Relaxed structures: Au2In4Sn

In Au2In4Sn, every Sn atom was replaced by Sb, Pb or Bi. Each began in the structure of Au2In4Sn, and the atoms and the lattice relaxed within its symmetry.

Au2In4Sb (I4mm), unstable to distortion according to a learned potential, relaxed in PBEsol (VASP):
{"group": "I4mm", "cell": {"a": 3.264, "c": 29.748}, "sites": [["Au", "2a", 0, 0, 0.2851], ["Au", "2a", 0, 0, 0.5709], ["In", "2a", 0, 0, 0.0101], ["In", "2a", 0, 0, 0.4285], ["In", "2a", 0, 0, 0.7223], ["In", "2a", 0, 0, 0.8462], ["Sb", "2a", 0, 0, 0.1369]]}

Au2In4Pb (I4mm), relaxed in PBEsol (VASP):
{"group": "I4mm", "cell": {"a": 3.343, "c": 29.085}, "sites": [["Au", "2a", 0, 0, 0.2862], ["Au", "2a", 0, 0, 0.5671], ["In", "2a", 0, 0, 0.0085], ["In", "2a", 0, 0, 0.4284], ["In", "2a", 0, 0, 0.7259], ["In", "2a", 0, 0, 0.8475], ["Pb", "2a", 0, 0, 0.1363]]}

Au2In4Bi (I4mm), unstable to distortion according to a learned potential, relaxed in PBEsol (VASP):
{"group": "I4mm", "cell": {"a": 3.296, "c": 29.976}, "sites": [["Au", "2a", 0, 0, 0.2871], ["Au", "2a", 0, 0, 0.5668], ["Bi", "2a", 0, 0, 0.1368], ["In", "2a", 0, 0, 0.0086], ["In", "2a", 0, 0, 0.4282], ["In", "2a", 0, 0, 0.7255], ["In", "2a", 0, 0, 0.8469]]}
